Relaxed structures: LaPd2As2

In LaPd2As2, every La atom was replaced by Ca, Ba or Nd. Each began in the structure of LaPd2As2, and the atoms and the lattice relaxed within its symmetry.

LaPd2As2 (I4/mmm), relaxed in vdW-DF (SIESTA):
{"group": "I4/mmm", "cell": {"a": 4.481, "c": 10.644}, "sites": [["As", "4e", 0, 0, 0.3787], ["La", "2a", 0, 0, 0], ["Pd", "4d", 0, 0.5, 0.25]]}

BaPd2As2 (I4/mmm), relaxed in vdW-DF (SIESTA):
{"group": "I4/mmm", "cell": {"a": 4.657, "c": 10.806}, "sites": [["As", "4e", 0, 0, 0.3693], ["Ba", "2a", 0, 0, 0], ["Pd", "4d", 0, 0.5, 0.25]]}

NdPd2As2 (I4/mmm), spin-polarized, relaxed in PBE (VASP):
{"group": "I4/mmm", "cell": {"a": 4.314, "c": 10.519}, "sites": [["As", "4e", 0, 0, 0.3799], ["Nd", "2a", 0, 0, 0], ["Pd", "4d", 0, 0.5, 0.25]]}

CaPd2As2 (I4/mmm), held on the lattice of LaPd2As2, relaxed in PBE (VASP):
{"group": "I4/mmm", "cell": {"a": 4.345, "c": 10.539}, "sites": [["As", "4e", 0, 0, 0.3791], ["Ca", "2a", 0, 0, 0], ["Pd", "4d", 0, 0.5, 0.25]]}
